Orthorhombic SrCaFe4O8 from first principles

The starting structure is that of BaCaGa4O8 (Imm2), with Ga replaced by Fe, and Ba replaced by Sr.

Method
VASP relaxed the atoms and the lattice in PBE+U, with PBE PAW potentials (O, Ca_pv, Fe_pv, Sr_sv), a 520 eV cutoff, Gaussian smearing of 0.05 eV, U = 5.3 eV on Fe d and 4×3×3 k-points along the computed cell's own vectors. r2SCAN was run once at that geometry, with no U, from the same starting spins. The spins are collinear and spin–orbit coupling is left out, so no moment has an orbital part. An atom's moment is the part within a sphere round it, so the atoms' moments needn't add up to the cell's. In a test, such moments on V to Ni lay typically 0.2 to 0.4 μB from measured ordered moments. In a test, a search of spin orders like the one below ended with antiparallel spins for three in four known antiferromagnets, and with parallel ones for seven in eight ferromagnets.

Computing times, on virtual CPUs of a shared server
Method | k-points | Work | Runs | Total CPU time
PBE+U (VASP) | 4×3×3 | 1 cell of 28 atoms, relaxed | 10 | 5.3 h
r2SCAN (VASP) | 4×3×3 | 1 cell of 28 atoms, fixed geometry | 1 | 70 min
A total includes any relaxation, mostly from another method's geometry, and further runs for band edges, spin states, other properties or references, whose cells and meshes can differ.

The PBE+U formation energy is against the pure elements, each relaxed by the same method but with no U on Fe. It includes the fitted corrections of Wang et al. (2021) that the Materials Project uses: −0.687 eV for each O and −2.256 eV for each Fe. In a test on known compounds, such values lay typically 0.05 eV per atom from measured enthalpies, and over 0.18 in one case of ten. It doesn't show whether the crystal is stable against other compounds.

Results
Property | Method and value
Net spin moment of the 28-atom cell | PBE+U gives 0.00 μB, r2SCAN gives 0.00 μB
Formation energy | PBE+U gives −2.162 eV/atom
Volume | PBE+U gives 14.33 Å³ per atom

In PBE+U the state given has antiparallel spins that cancel, and a gap at the computed k-points. Its spins started with sizes of 5 μB on Fe. The cell was doubled to hold this order. The crystal was first relaxed from a start with parallel spins, and two other patterns of signs were then tried at that geometry. The lower lay 243 meV per atom of Fe below the first state, so it was relaxed in its turn and is the one given. The first had parallel spins, with a net moment of 40.00 μB for this cell. An order that wasn't tried may lie lower. The relaxation kept the symmetry of the atoms and their starting spins. Any distortions of under 0.02 Å were then averaged out.

Structure
The crystal is orthorhombic (Imm2). Its 28-atom cell in extended XYZ format, in Å:
28
Lattice="0 0 -5.2581 8.1142 0 0 0 -9.402 0" pbc="T T T"
O 2.328 -7.916 -4.722
O 1.73 -6.187 -2.093
O 2.574 -4.701 -4.785
O 1.483 0 -2.156
O 6.385 -6.187 -2.093
O 5.787 -7.916 -4.722
O 0 -6.259 -4.821
O 0 -3.143 -4.821
O 6.385 -3.215 -2.093
O 5.787 -1.486 -4.722
O 6.631 0 -2.156
O 5.54 -4.701 -4.785
O 2.328 -1.486 -4.722
O 1.73 -3.215 -2.093
O 4.057 -1.558 -2.192
O 4.057 -7.844 -2.192
Ca 0 -4.701 -2.986
Ca 4.057 0 -0.357
Fe 1.757 -3.139 -0.198
Fe 1.757 -6.263 -0.198
Fe 2.3 -1.562 -2.827
Fe 2.3 -7.84 -2.827
Fe 5.814 -7.84 -2.827
Fe 5.814 -1.562 -2.827
Fe 6.357 -6.263 -0.198
Fe 6.357 -3.139 -0.198
Sr 0 0 -0.086
Sr 4.057 -4.701 -2.715

Spin moments in μB, in the same order of atoms:
PBE+U: 0.01 −0.01 0.00 0.00 0.01 −0.01 0.00 0.00 −0.01 0.01 0.00 0.00 −0.01 0.01 0.00 0.00 0.00 0.00 4.12 −4.12 −4.12 4.12 −4.12 4.12 4.12 −4.12 0.00 0.00
r2SCAN: 0.01 −0.01 0.00 0.00 0.01 −0.01 0.00 0.00 −0.01 0.01 0.00 0.00 −0.01 0.01 0.00 0.00 0.00 0.00 3.84 −3.84 −3.84 3.84 −3.84 3.84 3.84 −3.84 0.00 0.00